Relaxed structures: Sr2MnGaO5

One point defect at a time was put into Sr2MnGaO5: Mn vacancy; Ga interstitial; Cu interstitial. The perfect cell has 36 atoms. Its lattice was held, and the atoms relaxed.

Sr2MnGaO5 (Ima2), spin-polarized, relaxed in r2SCAN:
{"group": "Ima2", "cell": {"a": 15.951, "b": 5.576, "c": 5.407}, "sites": [["Ga", "4b", 0.25, 0.5701, 0.5405], ["Mn", "4a", 0, 0, 0.0006], ["O", "4b", 0.25, 0.6301, 0.8833], ["O", "8c", 0.0061, 0.7478, 0.7519], ["O", "8c", 0.1441, 0.047, 0.9828], ["Sr", "8c", 0.111, 0.0153, 0.5041]]}

Sr2MnGaO5 (Ima2), spin-polarized, relaxed in PBEsol:
{"group": "Ima2", "cell": {"a": 15.744, "b": 5.571, "c": 5.391}, "sites": [["Ga", "4b", 0.25, 0.0701, 0.9599], ["Mn", "4a", 0, 0, 0.9995], ["O", "4b", 0.25, 0.1275, 0.6146], ["O", "8c", 0.0063, 0.2475, 0.748], ["O", "8c", 0.1423, 0.548, 0.5181], ["Sr", "8c", 0.1099, 0.5162, 0.9959]]}

A neutral Mn vacancy in Sr2MnGaO5 (Ima2), 36-atom cell, spin-polarized, relaxed in r2SCAN:
35
Lattice="0 5.5763 -5.4073 0 -5.5763 -5.4073 -7.9754 2.7882 -2.7037" pbc="T T T"
Ga -3.819 2.395 -11.071
O -5.303 3.307 -10.74
Sr -1.681 0.006 -10.524
O -4.021 0.771 -10.168
O -7.851 1.233 -9.419
Sr -6.276 2.92 -8.399
Ga -4.208 0.424 -8.328
Sr -1.756 2.727 -8.194
Sr -1.668 -2.578 -8.066
O -5.955 -0.157 -8.051
Mn -7.936 0.015 -8.089
O -2.648 -0.381 -7.984
O -5.47 5.239 -7.995
Sr -6.24 -2.717 -7.938
O -4.072 2.093 -7.465
O -7.893 6.794 -6.888
O -0.016 4.191 -6.76
O -7.885 1.456 -6.747
O -0.157 1.572 -6.674
Sr -1.694 -0.14 -5.688
Ga -4.003 2.365 -5.625
Sr -6.238 5.437 -5.509
O -2.026 -2.662 -5.363
Mn -0.374 2.822 -5.428
O -2.196 3.045 -5.386
Sr -6.262 -0.087 -5.347
O -5.546 3.091 -5.066
O -3.845 0.707 -4.813
O -0.048 -4.058 -4.107
O -0.214 1.329 -4.06
Ga -3.885 0.418 -2.978
O -2.121 -0.286 -2.652
Mn -0.313 -0.017 -2.693
O -3.854 2.035 -2.092
O -0.131 1.304 -1.379

A neutral Mn vacancy in Sr2MnGaO5 (Ima2), 36-atom cell, spin-polarized, relaxed in PBEsol:
35
Lattice="0 5.5711 -5.3909 0 -5.5711 -5.3909 -7.872 2.7856 -2.6954" pbc="T T T"
Ga -3.79 2.392 -11.036
O -5.285 3.286 -10.687
Sr -1.646 0.025 -10.54
O -3.962 0.735 -10.164
O -7.721 1.237 -9.391
Ga -4.116 0.416 -8.307
Sr -6.191 2.926 -8.342
Sr -1.724 2.804 -8.187
Mn -7.799 -0.002 -8.076
Sr -1.642 -2.596 -8.013
O -5.847 -0.205 -8.011
Sr -6.171 -2.714 -7.915
O -2.557 -0.386 -7.95
O -5.368 5.194 -7.93
O -4.005 2.108 -7.474
O -7.756 6.752 -6.892
O -7.757 1.455 -6.739
O -0.027 4.19 -6.721
O -0.142 1.614 -6.623
Sr -1.666 -0.157 -5.63
Ga -4.028 2.353 -5.63
Sr -6.156 5.426 -5.5
Mn -0.432 2.812 -5.389
O -2.005 -2.642 -5.346
Sr -6.189 -0.093 -5.32
O -2.234 3.079 -5.349
O -5.671 3.003 -5.154
O -3.822 0.71 -4.807
O -0.053 -4.053 -4.079
O -0.226 1.36 -4.065
Ga -3.803 0.409 -2.952
Mn -0.179 -0.016 -2.682
O -2.054 -0.262 -2.642
O -3.831 2.067 -2.107
O -0.095 1.343 -1.346

A neutral Ga interstitial in Sr2MnGaO5 (Ima2), 36-atom cell, spin-polarized, relaxed in r2SCAN:
37
Lattice="0 5.5763 -5.4073 0 -5.5763 -5.4073 -7.9754 2.7882 -2.7037" pbc="T T T"
O -7.917 1.319 -12.052
O -5.355 3.066 -10.963
Mn -7.956 2.697 -10.723
Ga -3.996 1.878 -10.388
O -7.685 1.294 -9.374
O -0.271 1.295 -9.374
Ga -3.994 0.61 -8.244
O -5.78 5.375 -8.078
Mn -7.953 -0.095 -8.016
Sr -6.192 2.886 -7.955
Sr -1.78 2.881 -7.964
O -5.341 -0.554 -7.637
O -2.655 -0.558 -7.636
O -3.986 2.122 -7.184
Ga -3.995 -1.767 -6.833
O -7.885 1.285 -6.7
O -0.086 1.283 -6.7
O -7.962 4.076 -6.69
O -0.019 4.075 -6.691
O -0.056 -4.257 -6.645
O -3.986 6.002 -6.124
O -2.648 -2.501 -5.55
Sr -6.19 5.316 -5.425
Sr -1.784 5.321 -5.418
Ga -3.985 2.287 -5.288
Mn 0.001 2.69 -5.331
Sr -6.247 -0.089 -5.239
Sr -1.728 -0.097 -5.247
O -5.74 2.889 -5.193
O -2.232 2.892 -5.19
O -3.986 0.527 -4.675
O -2.193 -0.204 -2.67
Ga -3.986 0.456 -2.675
O -3.988 2.418 -2.701
Sr -6.38 2.66 -2.698
Sr -1.595 2.67 -2.689
Mn -0.012 -0.097 -2.628

A neutral Ga interstitial in Sr2MnGaO5 (Ima2), 36-atom cell, spin-polarized, relaxed in PBEsol:
37
Lattice="0 5.5711 -5.3909 0 -5.5711 -5.3909 -7.872 2.7856 -2.6954" pbc="T T T"
O -7.804 1.315 -12.012
O -5.322 3.069 -10.936
Mn -7.825 2.695 -10.69
Ga -3.953 1.888 -10.353
O -7.57 1.291 -9.344
O -0.261 1.292 -9.345
Ga -3.95 0.619 -8.222
O -5.733 5.358 -8.051
Mn -7.824 -0.098 -7.989
Sr -6.124 2.884 -7.924
Sr -1.743 2.873 -7.943
O -2.61 -0.556 -7.622
O -5.308 -0.549 -7.626
O -3.932 2.138 -7.162
Ga -3.952 -1.757 -6.818
O -7.778 1.284 -6.68
O -0.087 1.282 -6.678
O -7.869 4.07 -6.666
O -0.018 4.068 -6.669
O -0.063 -4.255 -6.622
O -3.933 5.994 -6.102
O -2.609 -2.483 -5.535
Sr -6.117 5.304 -5.406
Sr -1.75 5.315 -5.391
Ga -3.931 2.287 -5.254
Mn -0.004 2.685 -5.312
Sr -6.179 -0.092 -5.221
Sr -1.691 -0.11 -5.239
O -5.7 2.886 -5.179
O -2.169 2.895 -5.17
O -3.932 0.512 -4.666
O -2.136 -0.221 -2.66
Ga -3.932 0.451 -2.668
O -3.937 2.419 -2.722
Sr -6.312 2.657 -2.692
Sr -1.558 2.681 -2.671
Mn -0.018 -0.098 -2.618

A neutral Cu interstitial in Sr2MnGaO5 (Ima2), 36-atom cell, spin-polarized, relaxed in r2SCAN:
37
Lattice="0 5.5763 -5.4073 0 -5.5763 -5.4073 -7.9754 2.7882 -2.7037" pbc="T T T"
Mn -7.847 2.818 -10.87
O -5.637 3.124 -10.836
O -3.962 0.893 -10.239
O -7.816 1.429 -9.528
O -0.106 1.408 -9.5
Cu -3.846 -1.644 -9.192
Ga -4.084 0.574 -8.392
O -2.609 -0.511 -8.153
Sr -6.2 2.941 -8.219
Sr -1.683 2.95 -8.214
Mn -7.96 5.599 -8.163
Sr -1.553 -2.775 -8.088
Sr -6.269 -2.697 -8.109
Mn -7.872 0.041 -8.141
O -5.576 5.348 -8.068
O -5.743 -0.083 -8.002
O -3.937 2.198 -7.543
O -0.074 1.414 -6.831
O -7.823 1.468 -6.793
O -7.938 4.177 -6.8
O -7.857 7.001 -6.799
Ga -3.934 -3.053 -5.743
Ga -3.792 2.333 -5.704
Sr -1.671 -0.089 -5.502
Sr -6.144 5.542 -5.506
O -2.248 -2.466 -5.392
Sr -6.195 -0.049 -5.445
O -2.115 2.993 -5.411
Sr -1.73 5.531 -5.448
O -5.191 3.295 -5.018
O -3.916 0.67 -4.898
O -7.818 1.423 -4.113
O -7.963 4.196 -4.086
Ga -3.925 0.45 -3.01
Mn -0.037 0.026 -2.736
O -2.239 -0.171 -2.646
O -3.927 2.156 -2.203

A neutral Cu interstitial in Sr2MnGaO5 (Ima2), 36-atom cell, spin-polarized, relaxed in PBEsol:
37
Lattice="0 5.5711 -5.3909 0 -5.5711 -5.3909 -7.872 2.7856 -2.6954" pbc="T T T"
Mn -7.737 2.815 -10.839
O -5.58 3.138 -10.795
O -3.908 0.89 -10.216
O -7.706 1.425 -9.503
O -0.113 1.405 -9.473
Cu -3.79 -1.634 -9.169
Ga -4.037 0.574 -8.362
Sr -6.13 2.942 -8.198
Sr -1.652 2.95 -8.187
Sr -1.52 -2.769 -8.07
Sr -6.197 -2.685 -8.087
O -2.566 -0.527 -8.125
Mn -7.782 0.04 -8.118
Mn -7.843 5.593 -8.14
O -5.698 -0.093 -7.967
O -5.535 5.335 -8.037
O -3.889 2.209 -7.524
O -0.08 1.413 -6.815
O -7.722 1.47 -6.776
O -7.84 4.167 -6.783
O -7.745 6.995 -6.779
Ga -3.877 -3.041 -5.726
Ga -3.741 2.33 -5.679
Sr -1.64 -0.093 -5.491
Sr -6.069 5.527 -5.487
O -2.185 -2.456 -5.372
Sr -6.127 -0.051 -5.435
O -2.059 2.999 -5.392
Sr -1.701 5.517 -5.43
O -5.132 3.305 -4.985
O -3.867 0.653 -4.891
O -7.709 1.421 -4.103
O -7.865 4.192 -4.074
Ga -3.881 0.446 -2.997
Mn -0.047 0.025 -2.729
O -2.198 -0.188 -2.624
O -3.874 2.165 -2.208
